MgCdB4H16 (Cmm2)

This crystal was built from MgB2H8 (P42nm) by replacing 50% of the Mg by Cd in an ordered pattern.

Method
We optimised the atoms and lattice with plane-wave r2SCAN in VASP, keeping the symmetry. We then ran the hybrid PBE0 (Quantum ESPRESSO) on the result. For comparison we relaxed it with PBEsol (VASP).

Computing times, on virtual CPUs of a shared Intel Xeon server
Method | k-points | One run
r2SCAN (VASP) | 4×4×4 | not given
r2SCAN (GPAW) | 4×4×4 | 4 min on 2 CPUs
PBEsol (VASP) | 4×4×4 | not given
mBJ (VASP) | 4×4×4 | not given
PBE0 (Quantum ESPRESSO) | 2×2×2 | not given
One run is the wall time to compute the 22-atom cell from scratch, at fixed geometry with those k-points, plus any analysis of its bands, orbitals and charges, which differs between methods.

A machine-learned potential finds that this structure, once disturbed, distorts and gains at least 7 meV per atom.

Properties
Property | r2SCAN | PBE0 | PBEsol
Band gap (eV) | 5.04 | 6.55 | 4.40
Formation energy (eV/atom) | −0.125 | n/a | −0.103
Volume per atom (Å³) | 8.95 | n/a | 8.72
Harmonic-mean electron mass (m_e) | 0.574 | n/a | 0.554
Harmonic-mean hole mass (m_e) | 1.86 | n/a | 1.80

In r2SCAN the gap is nearly direct; the valence edge is mainly H s and B p. mBJ in the program VASP disagrees on the harmonic-mean hole mass, giving 2.69 m_e.

Stability
At 0 K, the machine-learned potential PET-OMat-S+D3(BJ) finds it unstable, with imaginary vibration at the zone centre (down to 211i cm⁻¹).

Structure
data_MgCdB4H16
_symmetry_space_group_name_H-M 'Cmm2'
_symmetry_Int_Tables_number 35
_cell_length_a 8.26
_cell_length_b 8.381
_cell_length_c 5.686
_cell_angle_alpha 90
_cell_angle_beta 90
_cell_angle_gamma 90
loop_
_atom_site_label
_atom_site_fract_x
_atom_site_fract_y
_atom_site_fract_z
H1 0.1249 0.1705 0.1761
H2 0.319 0.1256 0.6908
H3 0 0.3659 0.1852
H4 0.1224 0 0.692
H5 0 0.2057 0.4652
H6 0.2778 0 0.9745
B1 0 0.2268 0.2558
B2 0.2614 0 0.764
Cd1 0 0.5 0.4926
Mg1 0 0 0.9976